Relaxed structures: Ti4RhCu3

In Ti4RhCu3, every Rh atom was replaced by Ni or Mo. Each began in the structure of Ti4RhCu3, and the atoms and the lattice relaxed within its symmetry.

Ti4RhCu3 (P4mm), relaxed in revTPSS (VASP):
{"group": "P4mm", "cell": {"a": 4.351, "c": 5.972}, "sites": [["Cu", "1b", 0.5, 0.5, 0.8955], ["Cu", "2c", 0, 0.5, 0.1159], ["Rh", "1a", 0, 0, 0.8733], ["Ti", "1a", 0, 0, 0.3534], ["Ti", "1b", 0.5, 0.5, 0.355], ["Ti", "2c", 0, 0.5, 0.6455]]}

Ti4RhCu3 (P4mm), relaxed in mBEEF (VASP):
{"group": "P4mm", "cell": {"a": 4.346, "c": 6.037}, "sites": [["Cu", "1b", 0.5, 0.5, 0.899], ["Cu", "2c", 0, 0.5, 0.1166], ["Rh", "1a", 0, 0, 0.8684], ["Ti", "1a", 0, 0, 0.353], ["Ti", "1b", 0.5, 0.5, 0.3548], ["Ti", "2c", 0, 0.5, 0.6458]]}

Ti4RhCu3 (P4mm), relaxed in rMS-RPBEl (VASP):
{"group": "P4mm", "cell": {"a": 4.391, "c": 6.019}, "sites": [["Cu", "1b", 0.5, 0.5, 0.8962], ["Cu", "2c", 0, 0.5, 0.1159], ["Rh", "1a", 0, 0, 0.8718], ["Ti", "1a", 0, 0, 0.3521], ["Ti", "1b", 0.5, 0.5, 0.3541], ["Ti", "2c", 0, 0.5, 0.647]]}

Ti4NiCu3 (P4mm), relaxed in PBEsol (our DFT code):
{"group": "P4mm", "cell": {"a": 4.318, "c": 5.842}, "sites": [["Cu", "1b", 0.5, 0.5, 0.8935], ["Cu", "2c", 0, 0.5, 0.1094], ["Ni", "1a", 0, 0, 0.8766], ["Ti", "1a", 0, 0, 0.3534], ["Ti", "1b", 0.5, 0.5, 0.3568], ["Ti", "2c", 0, 0.5, 0.6505]]}

Ti4NiCu3 (P4mm), relaxed in rMS-RPBEl (VASP):
{"group": "P4mm", "cell": {"a": 4.362, "c": 5.904}, "sites": [["Cu", "1b", 0.5, 0.5, 0.894], ["Cu", "2c", 0, 0.5, 0.1086], ["Ni", "1a", 0, 0, 0.8776], ["Ti", "1a", 0, 0, 0.3519], ["Ti", "1b", 0.5, 0.5, 0.3558], ["Ti", "2c", 0, 0.5, 0.6518]]}

Ti4NiCu3 (P4mm), relaxed in HSE06 (our DFT code):
{"group": "P4mm", "cell": {"a": 4.362, "c": 5.888}, "sites": [["Cu", "1b", 0.5, 0.5, 0.8936], ["Cu", "2c", 0, 0.5, 0.1096], ["Ni", "1a", 0, 0, 0.8732], ["Ti", "1a", 0, 0, 0.3551], ["Ti", "1b", 0.5, 0.5, 0.3589], ["Ti", "2c", 0, 0.5, 0.65]]}

Ti4MoCu3 (P4mm), relaxed in PBEsol (our DFT code):
{"group": "P4mm", "cell": {"a": 4.432, "c": 5.799}, "sites": [["Cu", "1b", 0.5, 0.5, 0.8794], ["Cu", "2c", 0, 0.5, 0.1204], ["Mo", "1a", 0, 0, 0.8832], ["Ti", "1a", 0, 0, 0.3755], ["Ti", "1b", 0.5, 0.5, 0.3399], ["Ti", "2c", 0, 0.5, 0.6406]]}

Ti4MoCu3 (P4mm), relaxed in revTPSS (VASP):
{"group": "P4mm", "cell": {"a": 4.436, "c": 5.825}, "sites": [["Cu", "1b", 0.5, 0.5, 0.881], ["Cu", "2c", 0, 0.5, 0.1196], ["Mo", "1a", 0, 0, 0.8844], ["Ti", "1a", 0, 0, 0.3743], ["Ti", "1b", 0.5, 0.5, 0.3401], ["Ti", "2c", 0, 0.5, 0.6405]]}

Ti4MoCu3 (P4mm), relaxed in rMS-RPBEl (VASP):
{"group": "P4mm", "cell": {"a": 4.477, "c": 5.876}, "sites": [["Cu", "1b", 0.5, 0.5, 0.8803], ["Cu", "2c", 0, 0.5, 0.1186], ["Mo", "1a", 0, 0, 0.8857], ["Ti", "1a", 0, 0, 0.3741], ["Ti", "1b", 0.5, 0.5, 0.3385], ["Ti", "2c", 0, 0.5, 0.642]]}

Ti4MoCu3 (P4mm), relaxed in HSE06 (our DFT code):
{"group": "P4mm", "cell": {"a": 4.477, "c": 5.855}, "sites": [["Cu", "1b", 0.5, 0.5, 0.878], ["Cu", "2c", 0, 0.5, 0.1187], ["Mo", "1a", 0, 0, 0.882], ["Ti", "1a", 0, 0, 0.3804], ["Ti", "1b", 0.5, 0.5, 0.338], ["Ti", "2c", 0, 0.5, 0.6421]]}
